Relaxed structures: IrCuAl2

The outermost plane of Al on both faces of a (110) film of IrCuAl2 was replaced by Ti, Co or Pt. The film has 16 atoms in its cell. They relaxed, at the in-plane lattice that an earlier step gave it.

A (110) film of IrCuAl2, about 8 Å thick, with Co for the outermost Al, spin-polarized, relaxed in PBEsol (VASP):
16
Lattice="5.9794 0 0 0 4.1935 0 0 0 19.5944" pbc="T T F"
Cu 0 0 6.624
Ir 2.99 0 6.796
Co 1.351 2.097 6.84
Co 4.628 2.097 6.84
Al 1.475 0 8.674
Al 4.504 0 8.674
Ir 2.99 2.097 8.778
Cu 0 2.097 8.922
Cu 0 0 10.672
Ir 2.99 0 10.817
Al 1.475 2.097 10.92
Al 4.504 2.097 10.92
Co 1.351 0 12.754
Co 4.628 0 12.754
Ir 2.99 2.097 12.798
Cu 0 2.097 12.971

A (110) film of IrCuAl2, about 8 Å thick, with Pt for the outermost Al, relaxed in PBEsol (VASP):
16
Lattice="5.9794 0 0 0 4.1935 0 0 0 19.5944" pbc="T T F"
Cu 0 0 6.332
Pt 1.343 2.097 6.697
Pt 4.636 2.097 6.697
Ir 2.99 0 6.781
Al 1.468 0 8.633
Al 4.511 0 8.633
Ir 2.99 2.097 8.849
Cu 0 2.097 8.981
Cu 0 0 10.613
Ir 2.99 0 10.745
Al 1.468 2.097 10.961
Al 4.511 2.097 10.961
Ir 2.99 2.097 12.813
Pt 1.343 0 12.897
Pt 4.636 0 12.897
Cu 0 2.097 13.262
